Relaxed structures: KF

Biaxial strain was applied to KF in the (111) plane. Positive strain is tensile. The atoms and the rest of the lattice relaxed, so that the only stress is the imposed one.

KF (Fm-3m), relaxed in HSE06 (VASP):
{"group": "Fm-3m", "cell": {"a": 5.377}, "sites": [["F", "4b", 0, 0, 0.5], ["K", "4a", 0, 0, 0]]}

KF (Fm-3m), relaxed in PBEsol+D3(BJ) (GPAW):
{"group": "Fm-3m", "cell": {"a": 5.226}, "sites": [["F", "4b", 0, 0, 0.5], ["K", "4a", 0, 0, 0]]}

KF (Fm-3m), relaxed in SCAN (VASP):
{"group": "Fm-3m", "cell": {"a": 5.296}, "sites": [["F", "4b", 0, 0, 0.5], ["K", "4a", 0, 0, 0]]}

KF (Fm-3m), -1.6% biaxial strain in the (111) plane, relaxed in HSE06 (VASP):
{"group": "R-3m", "cell": {"a": 3.742, "c": 9.443}, "sites": [["F", "3b", 0, 0, 0.5], ["K", "3a", 0, 0, 0]]}

KF (Fm-3m), -1.6% biaxial strain in the (111) plane, relaxed in PBEsol (VASP):
{"group": "R-3m", "cell": {"a": 3.694, "c": 9.336}, "sites": [["F", "3b", 0, 0, 0.5], ["K", "3a", 0, 0, 0]]}

KF (Fm-3m), -1.6% biaxial strain in the (111) plane, relaxed in r2SCAN (VASP):
{"group": "R-3m", "cell": {"a": 3.699, "c": 9.362}, "sites": [["F", "3b", 0, 0, 0.5], ["K", "3a", 0, 0, 0]]}

KF (Fm-3m), -1.6% biaxial strain in the (111) plane, relaxed in PBEsol+D3(BJ) (GPAW):
{"group": "R-3m", "cell": {"a": 3.636, "c": 9.201}, "sites": [["F", "3b", 0, 0, 0.5], ["K", "3a", 0, 0, 0]]}

KF (Fm-3m), -1.6% biaxial strain in the (111) plane, relaxed in SCAN (VASP):
{"group": "R-3m", "cell": {"a": 3.685, "c": 9.327}, "sites": [["F", "3b", 0, 0, 0.5], ["K", "3a", 0, 0, 0]]}

KF (Fm-3m), -0.8% biaxial strain in the (111) plane, relaxed in HSE06 (VASP):
{"group": "R-3m", "cell": {"a": 3.772, "c": 9.377}, "sites": [["F", "3b", 0, 0, 0.5], ["K", "3a", 0, 0, 0]]}

KF (Fm-3m), -0.8% biaxial strain in the (111) plane, relaxed in PBEsol (VASP):
{"group": "R-3m", "cell": {"a": 3.724, "c": 9.266}, "sites": [["F", "3b", 0, 0, 0.5], ["K", "3a", 0, 0, 0]]}

KF (Fm-3m), -0.8% biaxial strain in the (111) plane, relaxed in r2SCAN (VASP):
{"group": "R-3m", "cell": {"a": 3.729, "c": 9.286}, "sites": [["F", "3b", 0, 0, 0.5], ["K", "3a", 0, 0, 0]]}

KF (Fm-3m), -0.8% biaxial strain in the (111) plane, relaxed in PBEsol+D3(BJ) (GPAW):
{"group": "R-3m", "cell": {"a": 3.665, "c": 9.135}, "sites": [["F", "3b", 0, 0, 0.5], ["K", "3a", 0, 0, 0]]}

KF (Fm-3m), -0.8% biaxial strain in the (111) plane, relaxed in SCAN (VASP):
{"group": "R-3m", "cell": {"a": 3.715, "c": 9.25}, "sites": [["F", "3b", 0, 0, 0.5], ["K", "3a", 0, 0, 0]]}

KF (Fm-3m), +0.8% biaxial strain in the (111) plane, relaxed in HSE06 (VASP):
{"group": "R-3m", "cell": {"a": 3.833, "c": 9.243}, "sites": [["F", "3b", 0, 0, 0.5], ["K", "3a", 0, 0, 0]]}

KF (Fm-3m), +0.8% biaxial strain in the (111) plane, relaxed in PBEsol (VASP):
{"group": "R-3m", "cell": {"a": 3.784, "c": 9.125}, "sites": [["F", "3b", 0, 0, 0.5], ["K", "3a", 0, 0, 0]]}

KF (Fm-3m), +0.8% biaxial strain in the (111) plane, relaxed in r2SCAN (VASP):
{"group": "R-3m", "cell": {"a": 3.789, "c": 9.129}, "sites": [["F", "3b", 0, 0, 0.5], ["K", "3a", 0, 0, 0]]}

KF (Fm-3m), +0.8% biaxial strain in the (111) plane, relaxed in PBEsol+D3(BJ) (GPAW):
{"group": "R-3m", "cell": {"a": 3.725, "c": 8.978}, "sites": [["F", "3b", 0, 0, 0.5], ["K", "3a", 0, 0, 0]]}

KF (Fm-3m), +0.8% biaxial strain in the (111) plane, relaxed in SCAN (VASP):
{"group": "R-3m", "cell": {"a": 3.775, "c": 9.092}, "sites": [["F", "3b", 0, 0, 0.5], ["K", "3a", 0, 0, 0]]}

KF (Fm-3m), +1.6% biaxial strain in the (111) plane, relaxed in HSE06 (VASP):
{"group": "R-3m", "cell": {"a": 3.863, "c": 9.177}, "sites": [["F", "3b", 0, 0, 0.5], ["K", "3a", 0, 0, 0]]}

KF (Fm-3m), +1.6% biaxial strain in the (111) plane, relaxed in PBEsol (VASP):
{"group": "R-3m", "cell": {"a": 3.814, "c": 9.053}, "sites": [["F", "3b", 0, 0, 0.5], ["K", "3a", 0, 0, 0]]}

KF (Fm-3m), +1.6% biaxial strain in the (111) plane, relaxed in r2SCAN (VASP):
{"group": "R-3m", "cell": {"a": 3.819, "c": 9.048}, "sites": [["F", "3b", 0, 0, 0.5], ["K", "3a", 0, 0, 0]]}

KF (Fm-3m), +1.6% biaxial strain in the (111) plane, relaxed in PBEsol+D3(BJ) (GPAW):
{"group": "R-3m", "cell": {"a": 3.754, "c": 8.897}, "sites": [["F", "3b", 0, 0, 0.5], ["K", "3a", 0, 0, 0]]}

KF (Fm-3m), +1.6% biaxial strain in the (111) plane, relaxed in SCAN (VASP):
{"group": "R-3m", "cell": {"a": 3.804, "c": 9.01}, "sites": [["F", "3b", 0, 0, 0.5], ["K", "3a", 0, 0, 0]]}

KF (Fm-3m), +1.6% biaxial strain in the (111) plane, other dimensions held, relaxed in HSE06 (VASP):
{"group": "R-3m", "cell": {"a": 3.863, "c": 9.314}, "sites": [["F", "3b", 0, 0, 0.5], ["K", "3a", 0, 0, 0]]}

KF (Fm-3m), +1.6% biaxial strain in the (111) plane, other dimensions held, relaxed in PBEsol (VASP):
{"group": "R-3m", "cell": {"a": 3.814, "c": 9.196}, "sites": [["F", "3b", 0, 0, 0.5], ["K", "3a", 0, 0, 0]]}

KF (Fm-3m), +1.6% biaxial strain in the (111) plane, other dimensions held, relaxed in r2SCAN (VASP):
{"group": "R-3m", "cell": {"a": 3.819, "c": 9.208}, "sites": [["F", "3b", 0, 0, 0.5], ["K", "3a", 0, 0, 0]]}

KF (Fm-3m), +1.6% biaxial strain in the (111) plane, other dimensions held, relaxed in PBEsol+D3(BJ) (GPAW):
{"group": "R-3m", "cell": {"a": 3.754, "c": 9.051}, "sites": [["F", "3b", 0, 0, 0.5], ["K", "3a", 0, 0, 0]]}

KF (Fm-3m), +1.6% biaxial strain in the (111) plane, other dimensions held, relaxed in SCAN (VASP):
{"group": "R-3m", "cell": {"a": 3.804, "c": 9.172}, "sites": [["F", "3b", 0, 0, 0.5], ["K", "3a", 0, 0, 0]]}
